Relaxed structures: Rb2PdF3Cl

Films of Rb2PdF3Cl with (110) faces were cut to different thicknesses. Each has the bulk's composition, and bare surfaces. Indices refer to the conventional cell of the ordered crystal (Amm2). The in-plane lattice was held at the bulk's, and all atoms relaxed.

The (110) surface of Rb2PdF3Cl (Amm2), 3.5 Å film, relaxed in HSE06:
14
Lattice="8.5106 0 0 0 10.7345 0 0 0 16.3304" pbc="T T F"
Rb 3.335 1.414 6.935
Cl 4.121 8.98 6.914
F 6.946 7.88 7.231
Pd 6.175 9.605 7.732
F 3.703 3.882 7.854
F 1.237 2.624 8.067
Rb 1.008 7.944 8.094
Rb 5.263 6.052 8.236
F 5.492 0.637 8.263
F 7.958 10.114 8.477
Pd 1.92 4.391 8.598
F 2.691 6.116 9.1
Rb 7.59 1.847 9.396
Cl 8.376 5.015 9.417

The (110) surface of Rb2PdF3Cl (Amm2), 3.5 Å film, relaxed in PBEsol:
14
Lattice="8.3716 0 0 0 10.5042 0 0 0 16.3304" pbc="T T F"
Rb 3.325 1.428 6.925
Cl 4.019 8.785 6.902
F 6.816 7.668 7.096
Pd 6.062 9.371 7.695
F 3.674 3.843 7.917
Rb 0.991 7.696 7.946
F 1.204 2.584 8.008
F 5.39 0.607 8.322
Rb 5.177 6 8.385
F 7.86 9.852 8.414
Pd 1.876 4.324 8.635
F 2.63 6.027 9.234
Rb 7.51 1.763 9.405
Cl 8.205 4.911 9.428

The (110) surface of Rb2PdF3Cl (Amm2), 3.5 Å film, relaxed in r2SCAN:
14
Lattice="8.3023 0 0 0 10.6431 0 0 0 16.3304" pbc="T T F"
Cl 4.007 8.845 6.837
Rb 3.151 1.366 6.897
F 6.874 7.835 7.128
Pd 6.031 9.516 7.693
F 3.644 3.798 7.872
F 1.113 2.642 8.038
Rb 5.205 5.99 8.149
Rb 1.054 7.887 8.181
F 5.265 0.591 8.293
F 7.795 10.078 8.459
Pd 1.88 4.36 8.637
F 2.723 6.041 9.202
Rb 7.302 1.867 9.434
Cl 8.159 5.031 9.493

The (110) surface of Rb2PdF3Cl (Amm2), 5.3 Å film, relaxed in HSE06:
21
Lattice="8.5106 0 0 0 10.7345 0 0 0 18.1014" pbc="T T F"
Rb 4.164 2.313 6.595
F 6.272 7.882 6.708
Cl 3.887 9.856 6.847
Pd 6.161 9.781 7.172
F 8.106 9.737 7.456
F 6.098 0.939 7.777
Rb 4.284 6.967 8.175
F 2.175 2.075 8.529
Rb 8.383 7.238 8.6
Pd 2.1 3.963 9.051
F 4.106 3.963 9.051
Cl 8.349 3.963 9.051
Rb 8.383 0.689 9.501
F 2.175 5.851 9.572
Rb 4.284 0.959 9.927
F 6.098 6.987 10.324
F 8.106 8.923 10.646
Pd 6.161 8.88 10.929
Cl 3.887 8.805 11.254
F 6.272 0.044 11.393
Rb 4.164 5.613 11.507

The (110) surface of Rb2PdF3Cl (Amm2), 5.3 Å film, relaxed in PBEsol:
21
Lattice="8.3716 0 0 0 10.5042 0 0 0 18.1014" pbc="T T F"
Rb 4.13 2.338 6.614
F 6.152 7.71 6.735
Cl 3.803 9.702 6.938
Pd 6.054 9.599 7.239
F 8.009 9.544 7.46
F 6.024 0.99 7.834
Rb 4.179 6.849 8.221
F 2.126 2.016 8.441
Rb 8.238 7.079 8.581
Pd 2.063 3.878 9.051
F 4.072 3.878 9.051
Cl 8.195 3.878 9.051
Rb 8.238 0.677 9.521
F 2.126 5.74 9.66
Rb 4.179 0.907 9.881
F 6.024 6.766 10.268
F 8.009 8.717 10.641
Pd 6.054 8.661 10.862
Cl 3.803 8.558 11.163
F 6.152 0.046 11.367
Rb 4.13 5.418 11.488

The (110) surface of Rb2PdF3Cl (Amm2), 5.3 Å film, relaxed in r2SCAN:
21
Lattice="8.3023 0 0 0 10.6431 0 0 0 18.1014" pbc="T T F"
Rb 4.143 2.368 6.594
F 6.105 7.821 6.737
Cl 3.726 9.822 6.972
Pd 6.008 9.716 7.253
F 7.968 9.667 7.462
F 5.987 0.973 7.862
Rb 4.126 6.893 8.205
F 2.09 2.079 8.39
Rb 8.218 7.182 8.565
Pd 2.015 3.929 9.051
F 4.03 3.929 9.051
Cl 8.051 3.929 9.051
Rb 8.218 0.676 9.536
F 2.09 5.78 9.711
Rb 4.126 0.965 9.896
F 5.987 6.885 10.24
F 7.968 8.835 10.639
Pd 6.008 8.786 10.849
Cl 3.726 8.679 11.13
F 6.105 0.038 11.365
Rb 4.143 5.491 11.508

The (110) surface of Rb2PdF3Cl (Amm2), 7.1 Å film, relaxed in HSE06:
28
Lattice="8.5106 0 0 0 10.7345 0 0 0 19.8725" pbc="T T F"
Rb 3.777 1.974 6.659
F 6.557 8.022 6.871
Cl 3.78 9.378 7.164
Pd 6.024 9.812 7.451
F 7.935 10.255 7.658
Rb 0.603 7.926 7.991
F 5.59 0.872 8.142
Rb 5.015 6.43 8.413
F 1.864 2.201 8.476
Cl 8.33 4.513 8.493
Pd 2.053 4.135 8.75
F 4.024 3.858 8.871
F 2.329 6.049 9.073
Rb 7.933 1.391 9.598
Rb 3.677 0.465 10.275
F 6.584 6.542 10.799
F 8.279 8.734 11.002
Pd 6.309 8.457 11.122
Cl 4.075 8.078 11.379
F 6.119 10.39 11.397
Rb 0.76 6.161 11.459
F 1.335 0.984 11.731
Rb 4.858 4.665 11.881
F 3.68 2.336 12.215
Pd 1.769 2.779 12.421
Cl 8.036 3.213 12.708
F 2.302 4.569 13.002
Rb 8.032 10.617 13.214

The (110) surface of Rb2PdF3Cl (Amm2), 7.1 Å film, relaxed in PBEsol:
28
Lattice="8.3716 0 0 0 10.5042 0 0 0 19.8725" pbc="T T F"
Rb 3.684 1.917 6.676
F 6.444 7.831 6.854
Cl 3.69 9.163 7.265
Pd 5.912 9.606 7.483
F 7.823 10.074 7.602
Rb 0.545 7.748 8.093
F 5.488 0.896 8.181
Rb 4.912 6.297 8.406
F 1.849 2.084 8.524
Cl 8.219 4.41 8.52
Pd 2.044 4.011 8.847
F 4.009 3.715 9.021
F 2.319 5.922 9.199
Rb 7.802 1.341 9.617
Rb 3.616 0.476 10.256
F 6.505 6.399 10.673
F 8.195 8.606 10.852
Pd 6.23 8.31 11.025
F 6.035 10.236 11.348
Cl 4.033 7.911 11.352
Rb 0.727 6.024 11.467
F 1.302 0.921 11.692
Rb 4.73 4.573 11.779
F 3.637 2.247 12.271
Pd 1.726 2.715 12.39
Cl 7.875 3.158 12.607
F 2.259 4.49 13.018
Rb 7.87 10.404 13.196

The (110) surface of Rb2PdF3Cl (Amm2), 7.1 Å film, relaxed in r2SCAN:
28
Lattice="8.3023 0 0 0 10.6431 0 0 0 19.8725" pbc="T T F"
Rb 3.568 1.833 6.624
F 6.479 7.892 6.895
Cl 3.654 9.167 7.226
Pd 5.891 9.669 7.489
F 7.795 10.177 7.651
F 5.409 0.831 8.138
Rb 0.615 7.846 8.215
Rb 4.945 6.249 8.335
F 1.75 2.078 8.512
Cl 8.09 4.472 8.622
Pd 2.008 3.997 8.877
F 3.978 3.64 8.966
F 2.363 5.895 9.26
Rb 7.658 1.341 9.659
Rb 3.506 0.5 10.213
F 6.514 6.589 10.612
F 8.129 8.844 10.906
Pd 6.16 8.487 10.996
Cl 3.939 8.012 11.25
F 5.902 10.406 11.361
Rb 0.794 6.235 11.538
F 1.257 1.01 11.735
Rb 4.767 4.638 11.657
F 3.644 2.307 12.221
Pd 1.74 2.815 12.384
Cl 7.805 3.317 12.646
F 2.328 4.592 12.977
Rb 7.719 0.007 13.249

The (110) surface of Rb2PdF3Cl (Amm2), 8.9 Å film, relaxed in HSE06:
35
Lattice="8.5106 0 0 0 10.7345 0 0 0 21.6435" pbc="T T F"
Rb 4.072 2.13 6.553
F 6.363 7.911 6.693
Cl 3.867 9.69 6.824
Pd 6.118 9.773 7.254
F 8.057 9.864 7.596
F 5.945 0.89 7.942
Rb 4.413 6.716 8.065
Rb 0.051 7.357 8.33
F 2.081 2.076 8.405
F 4.037 3.922 8.876
Pd 2.035 3.967 8.918
Cl 8.28 4.049 8.871
F 2.123 5.841 9.49
Rb 8.38 0.812 9.635
Rb 4.201 1.15 10.115
F 6.26 6.773 10.165
Cl 3.935 8.628 10.822
Pd 6.215 8.628 10.822
F 8.202 8.628 10.822
Rb 4.201 5.372 11.529
F 6.26 10.483 11.479
Rb 8.38 5.71 12.008
F 2.123 0.68 12.153
Pd 2.035 2.555 12.726
Cl 8.28 2.473 12.772
F 4.037 2.6 12.767
F 2.081 4.446 13.239
Rb 0.051 9.899 13.313
Rb 4.413 10.54 13.579
F 5.945 5.632 13.701
F 8.057 7.392 14.048
Pd 6.118 7.483 14.389
Cl 3.867 7.566 14.819
F 6.363 9.345 14.95
Rb 4.072 4.392 15.091

The (110) surface of Rb2PdF3Cl (Amm2), 8.9 Å film, relaxed in PBEsol:
35
Lattice="8.3716 0 0 0 10.5042 0 0 0 21.6435" pbc="T T F"
Rb 4.069 2.176 6.624
F 6.221 7.772 6.748
Cl 3.775 9.58 7.053
Pd 6.021 9.622 7.369
F 7.98 9.698 7.592
F 5.912 0.973 8.051
Rb 4.296 6.615 8.134
F 2.044 2.034 8.384
Rb 0.014 7.207 8.351
F 3.993 3.866 8.934
Cl 8.116 3.966 8.905
Pd 1.987 3.901 8.97
F 2.049 5.761 9.602
Rb 8.27 0.79 9.696
Rb 4.108 1.124 10.106
F 6.167 6.592 10.147
Cl 3.858 8.443 10.822
Pd 6.117 8.443 10.822
F 8.107 8.443 10.822
Rb 4.108 5.257 11.538
F 6.167 10.294 11.497
Rb 8.27 5.592 11.947
F 2.049 0.621 12.041
Cl 8.116 2.416 12.739
Pd 1.987 2.481 12.674
F 3.993 2.515 12.709
F 2.044 4.348 13.26
Rb 0.014 9.679 13.293
Rb 4.296 10.271 13.509
F 5.912 5.409 13.592
F 7.98 7.188 14.051
Pd 6.021 7.264 14.274
Cl 3.775 7.306 14.59
F 6.221 9.114 14.896
Rb 4.069 4.205 15.019

The (110) surface of Rb2PdF3Cl (Amm2), 8.9 Å film, relaxed in r2SCAN:
35
Lattice="8.3023 0 0 0 10.6431 0 0 0 21.6435" pbc="T T F"
Rb 4.067 2.198 6.609
F 6.167 7.853 6.754
Cl 3.7 9.691 7.064
Pd 5.979 9.717 7.366
F 7.943 9.784 7.582
F 5.894 0.941 8.04
Rb 4.238 6.658 8.127
Rb 0.054 7.284 8.345
F 2.017 2.065 8.365
F 3.956 3.899 8.948
Cl 7.977 3.986 8.909
Pd 1.943 3.924 8.988
Rb 8.244 0.747 9.708
F 2.006 5.78 9.658
Rb 4.109 1.162 10.104
F 6.122 6.701 10.135
Cl 3.778 8.555 10.822
Pd 6.065 8.555 10.822
F 8.061 8.555 10.822
Rb 4.109 5.305 11.54
F 6.122 10.409 11.508
Rb 8.244 5.719 11.936
F 2.006 0.686 11.986
Pd 1.943 2.542 12.656
Cl 7.977 2.48 12.735
F 3.956 2.567 12.695
F 2.017 4.401 13.278
Rb 0.054 9.826 13.298
Rb 4.238 10.451 13.517
F 5.894 5.525 13.604
F 7.943 7.326 14.061
Pd 5.979 7.392 14.278
Cl 3.7 7.418 14.579
F 6.167 9.256 14.889
Rb 4.067 4.268 15.034
